Relaxed structures: Zn2Mo3O8

In Zn2Mo3O8, one Zn atom in 4 (4-fold site) was replaced by Cr or Sn. All runs used one cell of 26 atoms, in which the atoms and the lattice relaxed.

Zn2Mo3O8 (P63mc), relaxed in r2SCAN+rVV10 (doubtful: this method may have relaxed the cell to another structure than the given one):
{"group": "P6_3mc", "cell": {"a": 5.734, "c": 10.355}, "sites": [["Mo", "6c", 0.1826, 0.3652, 0.702], ["O", "2a", 0, 0, 0.1058], ["O", "2b", "1/3", "2/3", 0.8383], ["O", "6c", 0.0312, 0.5156, 0.5718], ["O", "6c", 0.168, 0.3361, 0.2958], ["Zn", "2b", "1/3", "2/3", 0.0205], ["Zn", "2b", "1/3", "2/3", 0.41]]}

Cr substituting for Zn (4-fold site) in Zn2Mo3O8 (P63mc), 1 in 4, spin-polarized, relaxed in r2SCAN (doubtful: this method may have relaxed the cell to another structure than the given one):
{"group": "P3m1", "cell": {"a": 5.758, "c": 10.341}, "sites": [["Cr", "1b", "1/3", "2/3", 0.0227], ["Mo", "3d", 0.1824, 0.3648, 0.7041], ["Mo", "3d", 0.3647, 0.1824, 0.2012], ["O", "1a", 0, 0, 0.1053], ["O", "1a", 0, 0, 0.6075], ["O", "1b", "1/3", "2/3", 0.8442], ["O", "1c", "2/3", "1/3", 0.3376], ["O", "3d", 0.0317, 0.5159, 0.5737], ["O", "3d", 0.1698, 0.3395, 0.2939], ["O", "3d", 0.3337, 0.1669, 0.7977], ["O", "3d", 0.5158, 0.0316, 0.0665], ["Zn", "1b", "1/3", "2/3", 0.4102], ["Zn", "1c", "2/3", "1/3", 0.5209], ["Zn", "1c", "2/3", "1/3", 0.9075]]}

Cr substituting for Zn (4-fold site) in Zn2Mo3O8 (P63mc), 1 in 4, spin-polarized, relaxed in PBEsol (doubtful):
{"group": "P3m1", "cell": {"a": 5.717, "c": 10.374}, "sites": [["Cr", "1b", "1/3", "2/3", 0.0176], ["Mo", "3d", 0.182, 0.364, 0.704], ["Mo", "3d", 0.3635, 0.1817, 0.2016], ["O", "1a", 0, 0, 0.106], ["O", "1a", 0, 0, 0.6075], ["O", "1b", "1/3", "2/3", 0.8424], ["O", "1c", "2/3", "1/3", 0.3361], ["O", "3d", 0.0316, 0.5158, 0.5738], ["O", "3d", 0.1685, 0.3371, 0.2957], ["O", "3d", 0.3327, 0.1663, 0.7988], ["O", "3d", 0.5112, 0.0223, 0.0662], ["Zn", "1b", "1/3", "2/3", 0.4118], ["Zn", "1c", "2/3", "1/3", 0.5188], ["Zn", "1c", "2/3", "1/3", 0.9067]]}

Cr substituting for Zn (4-fold site) in Zn2Mo3O8 (P63mc), 1 in 4, spin-polarized, relaxed in r2SCAN+rVV10 (doubtful: this method may have relaxed the cell to another structure than the given one):
{"group": "P3m1", "cell": {"a": 5.748, "c": 10.276}, "sites": [["Cr", "1b", "1/3", "2/3", 0.0242], ["Mo", "3d", 0.1823, 0.3646, 0.7043], ["Mo", "3d", 0.3646, 0.1823, 0.201], ["O", "1a", 0, 0, 0.1039], ["O", "1a", 0, 0, 0.6064], ["O", "1b", "1/3", "2/3", 0.8449], ["O", "1c", "2/3", "1/3", 0.338], ["O", "3d", 0.0319, 0.516, 0.5732], ["O", "3d", 0.1699, 0.3398, 0.2943], ["O", "3d", 0.3337, 0.1669, 0.7983], ["O", "3d", 0.5161, 0.0322, 0.0654], ["Zn", "1b", "1/3", "2/3", 0.4107], ["Zn", "1c", "2/3", "1/3", 0.5216], ["Zn", "1c", "2/3", "1/3", 0.9081]]}

Sn substituting for Zn (4-fold site) in Zn2Mo3O8 (P63mc), 1 in 4, relaxed in r2SCAN (doubtful: this method may have relaxed the cell to another structure than the given one):
26
Lattice="5.7696 0 0 -2.8848 4.9961 -0.0008 0 -0.001 10.5713" pbc="T T T"
Sn -0.015 3.335 0.267
O 2.87 0.215 0.718
O 1.611 2.396 0.719
O 4.13 2.396 0.719
O 5.755 0.003 1.225
Mo 1.574 0.921 2.218
Mo 4.166 0.921 2.218
Mo 2.87 3.165 2.218
O -0.015 1.701 3.168
O -1.429 4.15 3.168
O 1.399 4.15 3.168
O 2.87 1.668 3.628
Zn -0.015 3.334 4.37
Zn 2.87 1.668 5.527
O -1.319 2.581 6.061
O 1.29 2.581 6.061
O -0.015 4.839 6.062
O 5.755 0.003 6.423
Mo -0.015 1.829 7.413
Mo -1.318 4.086 7.413
Mo 1.289 4.086 7.413
O 1.42 0.831 8.415
O 4.321 0.831 8.415
O 2.87 3.342 8.415
O -0.015 3.334 8.871
Zn 2.87 1.668 9.526

Sn substituting for Zn (4-fold site) in Zn2Mo3O8 (P63mc), 1 in 4, relaxed in PBEsol (doubtful: this method may have relaxed the cell to another structure than the given one):
26
Lattice="5.7707 0 0 -2.8854 4.9968 -0.0018 0 -0.0029 10.5124" pbc="T T T"
Sn -0.015 3.332 0.293
O 2.871 0.241 0.733
O 1.636 2.38 0.73
O 4.105 2.38 0.73
O 5.756 0.002 1.219
Mo 1.571 0.918 2.203
Mo 4.171 0.918 2.203
Mo 2.871 3.169 2.202
O -0.015 1.713 3.128
O -1.419 4.145 3.128
O 1.39 4.145 3.128
O 2.871 1.669 3.602
Zn -0.015 3.335 4.348
Zn 2.871 1.667 5.505
O -1.317 2.581 6.026
O 1.288 2.581 6.026
O -0.015 4.836 6.025
O 5.756 0.001 6.394
Mo -0.015 1.826 7.374
Mo -1.32 4.087 7.374
Mo 1.291 4.087 7.374
O 1.42 0.831 8.366
O 4.322 0.831 8.366
O 2.871 3.343 8.365
O -0.015 3.334 8.801
Zn 2.871 1.667 9.473

Sn substituting for Zn (4-fold site) in Zn2Mo3O8 (P63mc), 1 in 4, relaxed in r2SCAN+rVV10 (doubtful: this method may have relaxed the cell to another structure than the given one):
26
Lattice="5.7579 0 0 -2.879 4.9869 -0.0006 0 -0.0006 10.5143" pbc="T T T"
Sn -0.015 3.328 0.275
O 2.864 0.218 0.706
O 1.611 2.389 0.705
O 4.117 2.389 0.705
O 5.743 0.004 1.205
Mo 1.571 0.919 2.205
Mo 4.157 0.919 2.205
Mo 2.864 3.159 2.205
O -0.015 1.7 3.155
O -1.427 4.144 3.157
O 1.397 4.144 3.157
O 2.864 1.666 3.614
Zn -0.015 3.329 4.349
Zn 2.864 1.666 5.505
O -1.316 2.576 6.024
O 1.286 2.576 6.024
O -0.015 4.829 6.023
O 5.743 0.002 6.376
Mo -0.015 1.824 7.373
Mo -1.316 4.079 7.373
Mo 1.287 4.079 7.373
O 1.417 0.829 8.375
O 4.311 0.829 8.375
O 2.864 3.337 8.375
O -0.015 3.327 8.826
Zn 2.864 1.666 9.486
